Relaxed structures: ZnPo

One point defect at a time was put into ZnPo: Zn vacancy; Po-on-Zn antisite; Po vacancy. The perfect cell has 32 atoms. In each cell the atoms and the lattice relaxed.

ZnPo (F-43m), relaxed in r2SCAN+D3(BJ)-ATM:
{"group": "F-43m", "cell": {"a": 6.294}, "sites": [["Po", "4d", 0.25, 0.25, 0.75], ["Zn", "4a", 0, 0, 0]]}

A neutral Zn vacancy in ZnPo (F-43m), 32-atom cell, relaxed in r2SCAN:
{"group": "I-43m", "cell": {"a": 12.528}, "sites": [["Po", "8c", 0.1133, 0.1133, 0.8867], ["Po", "24g", 0.1253, 0.1253, 0.373], ["Zn", "6b", 0, 0, 0.5], ["Zn", "24g", 0.0077, 0.2457, 0.7543]]}

A neutral Zn vacancy in ZnPo (F-43m), 32-atom cell, relaxed in PBEsol:
{"group": "I-43m", "cell": {"a": 12.414}, "sites": [["Po", "8c", 0.1102, 0.1102, 0.8898], ["Po", "24g", 0.1257, 0.1257, 0.3728], ["Zn", "6b", 0, 0, 0.5], ["Zn", "24g", 0.008, 0.2448, 0.7552]]}

A neutral Zn vacancy in ZnPo (F-43m), 32-atom cell, relaxed in r2SCAN+D3(BJ)-ATM:
{"group": "I-43m", "cell": {"a": 12.46}, "sites": [["Po", "8c", 0.1124, 0.1124, 0.8876], ["Po", "24g", 0.1256, 0.1256, 0.3729], ["Zn", "6b", 0, 0, 0.5], ["Zn", "24g", 0.0077, 0.2454, 0.7546]]}

A neutral Po-on-Zn antisite in ZnPo (F-43m), 32-atom cell, relaxed in r2SCAN:
{"group": "I-43m", "cell": {"a": 12.808}, "sites": [["Po", "2a", 0, 0, 0], ["Po", "8c", 0.1437, 0.1437, 0.8563], ["Po", "24g", 0.1226, 0.1226, 0.3738], ["Zn", "6b", 0, 0, 0.5], ["Zn", "24g", 0.0008, 0.2556, 0.2556]]}

A neutral Po-on-Zn antisite in ZnPo (F-43m), 32-atom cell, relaxed in PBEsol:
{"group": "I-43m", "cell": {"a": 12.713}, "sites": [["Po", "2a", 0, 0, 0], ["Po", "8c", 0.1434, 0.1434, 0.8566], ["Po", "24g", 0.1229, 0.1229, 0.374], ["Zn", "6b", 0, 0, 0.5], ["Zn", "24g", 0.0017, 0.2555, 0.2555]]}

A neutral Po-on-Zn antisite in ZnPo (F-43m), 32-atom cell, relaxed in r2SCAN+D3(BJ)-ATM:
{"group": "I-43m", "cell": {"a": 12.744}, "sites": [["Po", "2a", 0, 0, 0], ["Po", "8c", 0.144, 0.144, 0.856], ["Po", "24g", 0.1226, 0.1226, 0.3737], ["Zn", "6b", 0, 0, 0.5], ["Zn", "24g", 0.001, 0.2556, 0.2556]]}

A neutral Po vacancy in ZnPo (F-43m), 32-atom cell, relaxed in r2SCAN:
{"group": "I-43m", "cell": {"a": 12.388}, "sites": [["Po", "6b", 0, 0, 0.5], ["Po", "24g", 0.0038, 0.2411, 0.2411], ["Zn", "8c", 0.0919, 0.0919, 0.0919], ["Zn", "24g", 0.1277, 0.3718, 0.3718]]}

A neutral Po vacancy in ZnPo (F-43m), 32-atom cell, relaxed in PBEsol:
{"group": "I-43m", "cell": {"a": 12.256}, "sites": [["Po", "6b", 0, 0, 0.5], ["Po", "24g", 0.0057, 0.2393, 0.2393], ["Zn", "8c", 0.086, 0.086, 0.086], ["Zn", "24g", 0.1284, 0.3714, 0.3714]]}

A neutral Po vacancy in ZnPo (F-43m), 32-atom cell, relaxed in r2SCAN+D3(BJ)-ATM:
{"group": "I-43m", "cell": {"a": 12.307}, "sites": [["Po", "6b", 0, 0, 0.5], ["Po", "24g", 0.0044, 0.2403, 0.2403], ["Zn", "8c", 0.0893, 0.0893, 0.0893], ["Zn", "24g", 0.1279, 0.3715, 0.3715]]}
